Relaxed structures: ZrCuAl2

In ZrCuAl2, every Cu atom was replaced by Zn, Rh or Ag. Each began in the structure of ZrCuAl2, and the atoms and the lattice relaxed within its symmetry.

ZrCuAl2 (P4/mmm), relaxed in LDA (Quantum ESPRESSO):
{"group": "P4/mmm", "cell": {"a": 3.989, "c": 3.9}, "sites": [["Al", "2e", 0, 0.5, 0.5], ["Cu", "1c", 0.5, 0.5, 0], ["Zr", "1a", 0, 0, 0]]}

ZrCuAl2 (P4/mmm), relaxed in SCAN+rVV10 (VASP):
{"group": "P4/mmm", "cell": {"a": 4.03, "c": 3.94}, "sites": [["Al", "2e", 0, 0.5, 0.5], ["Cu", "1c", 0.5, 0.5, 0], ["Zr", "1a", 0, 0, 0]]}

ZrCuAl2 (P4/mmm), relaxed in SCAN (GPAW):
{"group": "P4/mmm", "cell": {"a": 4.038, "c": 3.946}, "sites": [["Al", "2e", 0, 0.5, 0.5], ["Cu", "1c", 0.5, 0.5, 0], ["Zr", "1a", 0, 0, 0]]}

ZrCuAl2 (P4/mmm), relaxed in optB88-vdW (CP2K):
{"group": "P4/mmm", "cell": {"a": 4.08, "c": 3.987}, "sites": [["Al", "2e", 0, 0.5, 0.5], ["Cu", "1c", 0.5, 0.5, 0], ["Zr", "1a", 0, 0, 0]]}

ZrZnAl2 (P4/mmm), relaxed in r2SCAN (our DFT code):
{"group": "P4/mmm", "cell": {"a": 4.075, "c": 4.027}, "sites": [["Al", "2e", 0, 0.5, 0.5], ["Zn", "1c", 0.5, 0.5, 0], ["Zr", "1a", 0, 0, 0]]}

ZrZnAl2 (P4/mmm), relaxed in PBEsol (our DFT code):
{"group": "P4/mmm", "cell": {"a": 4.054, "c": 4.004}, "sites": [["Al", "2e", 0, 0.5, 0.5], ["Zn", "1c", 0.5, 0.5, 0], ["Zr", "1a", 0, 0, 0]]}

ZrZnAl2 (P4/mmm), relaxed in LDA (Quantum ESPRESSO):
{"group": "P4/mmm", "cell": {"a": 4.017, "c": 3.967}, "sites": [["Al", "2e", 0, 0.5, 0.5], ["Zn", "1c", 0.5, 0.5, 0], ["Zr", "1a", 0, 0, 0]]}

ZrZnAl2 (P4/mmm), relaxed in SCAN+rVV10 (VASP):
{"group": "P4/mmm", "cell": {"a": 4.055, "c": 4.011}, "sites": [["Al", "2e", 0, 0.5, 0.5], ["Zn", "1c", 0.5, 0.5, 0], ["Zr", "1a", 0, 0, 0]]}

ZrZnAl2 (P4/mmm), relaxed in SCAN (GPAW):
{"group": "P4/mmm", "cell": {"a": 4.063, "c": 4.009}, "sites": [["Al", "2e", 0, 0.5, 0.5], ["Zn", "1c", 0.5, 0.5, 0], ["Zr", "1a", 0, 0, 0]]}

ZrRhAl2 (P4/mmm), relaxed in PBEsol (our DFT code):
{"group": "P4/mmm", "cell": {"a": 3.967, "c": 4.103}, "sites": [["Al", "2e", 0, 0.5, 0.5], ["Rh", "1c", 0.5, 0.5, 0], ["Zr", "1a", 0, 0, 0]]}

ZrRhAl2 (P4/mmm), relaxed in LDA (Quantum ESPRESSO):
{"group": "P4/mmm", "cell": {"a": 3.935, "c": 4.072}, "sites": [["Al", "2e", 0, 0.5, 0.5], ["Rh", "1c", 0.5, 0.5, 0], ["Zr", "1a", 0, 0, 0]]}

ZrRhAl2 (P4/mmm), relaxed in SCAN+rVV10 (VASP):
{"group": "P4/mmm", "cell": {"a": 3.97, "c": 4.096}, "sites": [["Al", "2e", 0, 0.5, 0.5], ["Rh", "1c", 0.5, 0.5, 0], ["Zr", "1a", 0, 0, 0]]}

ZrRhAl2 (P4/mmm), relaxed in SCAN (GPAW):
{"group": "P4/mmm", "cell": {"a": 3.978, "c": 4.108}, "sites": [["Al", "2e", 0, 0.5, 0.5], ["Rh", "1c", 0.5, 0.5, 0], ["Zr", "1a", 0, 0, 0]]}

ZrRhAl2 (P4/mmm), relaxed in optB88-vdW (CP2K):
{"group": "P4/mmm", "cell": {"a": 4.003, "c": 4.164}, "sites": [["Al", "2e", 0, 0.5, 0.5], ["Rh", "1c", 0.5, 0.5, 0], ["Zr", "1a", 0, 0, 0]]}

ZrAgAl2 (P4/mmm), relaxed in PBEsol (our DFT code):
{"group": "P4/mmm", "cell": {"a": 4.188, "c": 3.946}, "sites": [["Ag", "1c", 0.5, 0.5, 0], ["Al", "2e", 0, 0.5, 0.5], ["Zr", "1a", 0, 0, 0]]}

ZrAgAl2 (P4/mmm), relaxed in LDA (Quantum ESPRESSO):
{"group": "P4/mmm", "cell": {"a": 4.149, "c": 3.911}, "sites": [["Ag", "1c", 0.5, 0.5, 0], ["Al", "2e", 0, 0.5, 0.5], ["Zr", "1a", 0, 0, 0]]}

ZrAgAl2 (P4/mmm), relaxed in SCAN+rVV10 (VASP):
{"group": "P4/mmm", "cell": {"a": 4.192, "c": 3.938}, "sites": [["Ag", "1c", 0.5, 0.5, 0], ["Al", "2e", 0, 0.5, 0.5], ["Zr", "1a", 0, 0, 0]]}

ZrAgAl2 (P4/mmm), relaxed in SCAN (GPAW):
{"group": "P4/mmm", "cell": {"a": 4.198, "c": 3.95}, "sites": [["Ag", "1c", 0.5, 0.5, 0], ["Al", "2e", 0, 0.5, 0.5], ["Zr", "1a", 0, 0, 0]]}

ZrAgAl2 (P4/mmm), relaxed in optB88-vdW (CP2K):
{"group": "P4/mmm", "cell": {"a": 4.251, "c": 4.004}, "sites": [["Ag", "1c", 0.5, 0.5, 0], ["Al", "2e", 0, 0.5, 0.5], ["Zr", "1a", 0, 0, 0]]}

ZrAgAl2 (P4/mmm), held on the lattice of ZrCuAl2, relaxed in r2SCAN (our DFT code):
{"group": "P4/mmm", "cell": {"a": 4.046, "c": 3.962}, "sites": [["Ag", "1c", 0.5, 0.5, 0], ["Al", "2e", 0, 0.5, 0.5], ["Zr", "1a", 0, 0, 0]]}

ZrAgAl2 (P4/mmm), held on the lattice of ZrCuAl2, relaxed in PBEsol (our DFT code):
{"group": "P4/mmm", "cell": {"a": 4.027, "c": 3.935}, "sites": [["Ag", "1c", 0.5, 0.5, 0], ["Al", "2e", 0, 0.5, 0.5], ["Zr", "1a", 0, 0, 0]]}

ZrAgAl2 (P4/mmm), held on the lattice of ZrCuAl2, relaxed in LDA (Quantum ESPRESSO):
{"group": "P4/mmm", "cell": {"a": 3.989, "c": 3.9}, "sites": [["Ag", "1c", 0.5, 0.5, 0], ["Al", "2e", 0, 0.5, 0.5], ["Zr", "1a", 0, 0, 0]]}

ZrAgAl2 (P4/mmm), held on the lattice of ZrCuAl2, relaxed in SCAN+rVV10 (VASP):
{"group": "P4/mmm", "cell": {"a": 4.03, "c": 3.94}, "sites": [["Ag", "1c", 0.5, 0.5, 0], ["Al", "2e", 0, 0.5, 0.5], ["Zr", "1a", 0, 0, 0]]}

ZrAgAl2 (P4/mmm), held on the lattice of ZrCuAl2, relaxed in SCAN (GPAW):
{"group": "P4/mmm", "cell": {"a": 4.038, "c": 3.946}, "sites": [["Ag", "1c", 0.5, 0.5, 0], ["Al", "2e", 0, 0.5, 0.5], ["Zr", "1a", 0, 0, 0]]}

ZrAgAl2 (P4/mmm), held on the lattice of ZrCuAl2, relaxed in optB88-vdW (CP2K):
{"group": "P4/mmm", "cell": {"a": 4.08, "c": 3.987}, "sites": [["Ag", "1c", 0.5, 0.5, 0], ["Al", "2e", 0, 0.5, 0.5], ["Zr", "1a", 0, 0, 0]]}
